Orthorhombic WIrCo2 from first principles

The starting structure is a calculated one from the Open Quantum Materials Database.

We optimised the atoms and lattice with plane-wave PBEsol in VASP, keeping the symmetry. We then ran r2SCAN (VASP) and r2SCAN-L (VASP) on the result. For comparison we relaxed it with the machine-learned potential PET-OMat-S.

Computing times, on virtual CPUs of a shared Intel Xeon server
Method | k-points | One run
PBEsol (VASP) | 9×9×10 | not given
r2SCAN (VASP) | 9×9×10 | not given
r2SCAN-L (VASP) | 9×9×10 | not given
PET-OMat-S | n/a | under 1 s on 1 CPU
PBEsol+DMFT (w2dynamics) | 10×8×8 | 7.5 min on 8 CPUs
One run is the wall time to compute the 8-atom cell from scratch, at fixed geometry with those k-points, plus any analysis of its bands, orbitals and charges, which differs between methods. DMFT's k-points and times are for primitive cells, which can have fewer atoms, and one run covers its bands and all the iterations of its loop.

r2SCAN-L is an orbital-free form of r2SCAN, which takes the density's Laplacian in place of the kinetic energy density. The density of states is a broadened average over interpolated bands, and can be 20% or more from the value at the Fermi level itself. The spins were started parallel, and another order may lie lower.

Property | Method and value
Formation energy (eV/atom) | PBEsol gives −0.227, PET-OMat-S gives −0.205
Spin moment per atom (μB) | PBEsol gives 0.13, r2SCAN gives 0.38, r2SCAN-L gives 0.27
Volume per atom (Å³) | PBEsol gives 12.28, PET-OMat-S gives 12.70
Bulk modulus (GPa) | PET-OMat-S gives 274
Density of states at E_F (states/eV per atom) | PBEsol gives 0.79, r2SCAN gives 0.49, r2SCAN-L gives 0.58

It has no band gap in PBEsol, and the states at the Fermi level are mainly Co d. Dynamical mean-field theory (PBEsol+DMFT in w2dynamics; U = 7.3 eV and J = 0.88 eV on Co d) describes the paramagnet at 600 K. Such results depend on U and J. The paramagnet is a Fermi liquid. It has a mass enhancement of 1.4 and no large unscreened d moment.

At 0 K, PET-OMat-S finds no imaginary vibration in a supercell of 64 atoms.

data_WIrCo2
_symmetry_space_group_name_H-M 'Cmcm'
_symmetry_Int_Tables_number 63
_cell_length_a 5.292
_cell_length_b 8.944
_cell_length_c 4.151
_cell_angle_alpha 90
_cell_angle_beta 90
_cell_angle_gamma 90
loop_
_atom_site_label
_atom_site_fract_x
_atom_site_fract_y
_atom_site_fract_z
Co1 0.2475 0.0799 0.25
W1 0 0.1611 0.75
Ir1 0 0.3398 0.25